Relaxed structures: Ag2TcF6

In Ag2TcF6, every Ag atom was replaced by K, Rb or Cs. Each began in the structure of Ag2TcF6, and the atoms and the lattice relaxed within its symmetry.

K2TcF6 (P-3m1), relaxed in r2SCAN (VASP):
{"group": "P-3m1", "cell": {"a": 5.755, "c": 4.555}, "sites": [["F", "6i", 0.1632, 0.3265, 0.7678], ["K", "2d", "1/3", "2/3", 0.2914], ["Tc", "1a", 0, 0, 0]]}

K2TcF6 (P-3m1), relaxed in PBEsol (VASP):
{"group": "P-3m1", "cell": {"a": 5.756, "c": 4.597}, "sites": [["F", "6i", 0.1626, 0.3251, 0.7698], ["K", "2d", "1/3", "2/3", 0.2919], ["Tc", "1a", 0, 0, 0]]}

Rb2TcF6 (P-3m1), relaxed in r2SCAN (VASP):
{"group": "P-3m1", "cell": {"a": 5.95, "c": 4.736}, "sites": [["F", "6i", 0.1575, 0.3149, 0.7741], ["Rb", "2d", "1/3", "2/3", 0.2933], ["Tc", "1a", 0, 0, 0]]}

Rb2TcF6 (P-3m1), relaxed in PBEsol (VASP):
{"group": "P-3m1", "cell": {"a": 5.931, "c": 4.766}, "sites": [["F", "6i", 0.1574, 0.3148, 0.7758], ["Rb", "2d", "1/3", "2/3", 0.2926], ["Tc", "1a", 0, 0, 0]]}

K2TcF6 (P-3m1), held on the lattice of Ag2TcF6, relaxed in r2SCAN (VASP):
{"group": "P-3m1", "cell": {"a": 5.619, "c": 4.207}, "sites": [["F", "6i", 0.1681, 0.3362, 0.7577], ["K", "2d", "1/3", "2/3", 0.2742], ["Tc", "1a", 0, 0, 0]]}

K2TcF6 (P-3m1), held on the lattice of Ag2TcF6, relaxed in PBEsol (VASP):
{"group": "P-3m1", "cell": {"a": 5.602, "c": 4.189}, "sites": [["F", "6i", 0.1681, 0.3363, 0.7576], ["K", "2d", "1/3", "2/3", 0.2736], ["Tc", "1a", 0, 0, 0]]}
